Relaxed structures: MgCl2

In MgCl2, every Cl atom was replaced by Br or I. Each began in the structure of MgCl2, and the atoms and the lattice relaxed within its symmetry.

MgCl2 (R-3m), relaxed in revPBE+D3 (SIESTA):
{"group": "R-3m", "cell": {"a": 3.669, "c": 17.387}, "sites": [["Cl", "6c", 0, 0, 0.253], ["Mg", "3a", 0, 0, 0]]}

MgBr2 (R-3m), relaxed in revPBE+D3 (SIESTA):
{"group": "R-3m", "cell": {"a": 3.851, "c": 18.874}, "sites": [["Br", "6c", 0, 0, 0.2518], ["Mg", "3a", 0, 0, 0]]}

MgI2 (R-3m), relaxed in r2SCAN+D4 (VASP):
{"group": "R-3m", "cell": {"a": 4.16, "c": 20.932}, "sites": [["I", "6c", 0, 0, 0.2538], ["Mg", "3a", 0, 0, 0]]}

MgI2 (R-3m), relaxed in revPBE+D3 (SIESTA):
{"group": "R-3m", "cell": {"a": 4.164, "c": 20.853}, "sites": [["I", "6c", 0, 0, 0.2513], ["Mg", "3a", 0, 0, 0]]}

MgBr2 (R-3m), held on the lattice of MgCl2, relaxed in revPBE+D3 (SIESTA):
{"group": "R-3m", "cell": {"a": 3.668, "c": 17.393}, "sites": [["Br", "6c", 0, 0, 0.2458], ["Mg", "3a", 0, 0, 0]]}
